Tetragonal Ba2TiTaO6 from first principles

Ba2TiTaO6 was derived from Sr2TiRuO6 (P4/mmm; itself made from SrRuO3 by substitution) by replacing Sr by Ba, then replacing Ru by Ta.

How was it computed?
PBE: plane-wave DFT (VASP), gave the structure
MACE-MPA-0: machine-learned potential, relaxed for itself

Computing times, on virtual CPUs of a shared server
Method | k-points | One run
PBE (VASP) | 8×8×4 | 3.5 min on 4 CPUs
r2SCAN (VASP) | 8×8×4 | 5.8 min on 6 CPUs
MACE-MPA-0 | n/a | under 1 s on 1 CPU
One run is the wall time to compute the 10-atom cell from scratch, at fixed geometry with those k-points, plus any analysis of its bands, orbitals and charges, which differs between methods.

The density of states is a broadened average over interpolated bands, and can be 20% or more from the value at the Fermi level itself. PBE often misses the gap of magnetic compounds like this one. The spins were started parallel, and another order may lie lower.

Where are the atoms?
The crystal is tetragonal (P4/mmm). Its primitive cell in extended XYZ format, in Å:
10
Lattice="4.0851 0 0 0 4.0851 0 0 0 8.1983" pbc="T T T"
O 2.043 0 0
O 0 2.043 0
O 0 0 6.118
O 2.043 0 4.099
O 0 2.043 4.099
O 0 0 2.08
Ti 0 0 0
Ba 2.043 2.043 6.257
Ba 2.043 2.043 1.941
Ta 0 0 4.099

What does the calculation predict?
Formation energy (eV/atom): PBE gives −3.015, MACE-MPA-0 gives −3.153
Spin moment per atom (μB): PBE gives 0.02
Volume per atom (Å³): PBE gives 13.68, MACE-MPA-0 gives 13.82
Bulk modulus (GPa): MACE-MPA-0 gives 145
Density of states at E_F (states/eV per atom): PBE gives 0.24

It has no band gap in PBE, and the states at the Fermi level are mainly Ti d and Ta d.

What is known of its stability?
At 0 K, MACE-MPA-0 finds no imaginary vibration in a supercell of 40 atoms.